ScAgZnSn (Pmmm)

This crystal was built from ScAgGaSn (Pmmm) by replacing Ga by Zn.

Method
We optimised the atoms and lattice with plane-wave r2SCAN in our DFT code, keeping the symmetry. For comparison we relaxed it with the hybrid HSE06 (our DFT code).

Computing times, on virtual CPUs of a shared AMD EPYC server
Method | k-points | One run
r2SCAN (our DFT code) | 9×9×9 | 50 s on 1 CPU
LAK (VASP) | 9×9×9 | not given
HSE06 (our DFT code) | 7×7×7 | 56 s on 2 CPUs
One run is the wall time to compute the 4-atom cell from scratch, at fixed geometry with those k-points, plus any analysis of its bands, orbitals and charges, which differs between methods.

The plasma energy is the unscreened one, from the bands' slopes on the Fermi surface, which was sampled on a fine grid of its own, and not on the k-mesh. It is not the plasmon's energy, which is shifted by transitions between bands. Among metals that have been measured, Drude fits to optical data mostly come within 10% of such values for simple and noble metals. They are up to about 40% lower for transition metals and their compounds, and lower still for strongly correlated ones. The mean over directions is a root mean square. The product ρλ of resistivity and mean free path follows from the Fermi surface alone, which was sampled on a fine grid of its own, and not on the k-mesh. It assumes one mean free path λ for all electrons, and gives neither ρ nor λ by itself. The smaller it is, the less resistivity a thin film's or wire's surfaces add. As a guide to real films it is rough: among metals that have been measured, fits to resistivity against thickness match it for some, and are larger for most, at times tenfold. The mean over directions is a harmonic one. HSE06 tends to make a metal's bands too wide and its moments too large, so a GGA is often nearer to measurement.

Structure
data_ScAgZnSn
_symmetry_space_group_name_H-M 'Pmmm'
_symmetry_Int_Tables_number 47
_cell_length_a 4.166
_cell_length_b 4.207
_cell_length_c 4.375
_cell_angle_alpha 90
_cell_angle_beta 90
_cell_angle_gamma 90
loop_
_atom_site_label
_atom_site_fract_x
_atom_site_fract_y
_atom_site_fract_z
Sc1 0 0 0
Zn1 0 0.5 0.5
Ag1 0.5 0 0.5
Sn1 0.5 0.5 0

Properties
Property | r2SCAN | HSE06
Formation energy (eV/atom) | −0.335 | −0.357
Volume per atom (Å³) | 19.17 | 19.50
Drude plasma energy (mean over directions), in eV | 5.66 | n/a
Resistivity times mean free path, ρλ (mean over directions), in 10⁻¹⁶ Ω m² | 11.6 | n/a

It has no band gap in r2SCAN. It has none in HSE06 either.

Stability
At 0 K, r2SCAN finds no imaginary vibration at the zone centre.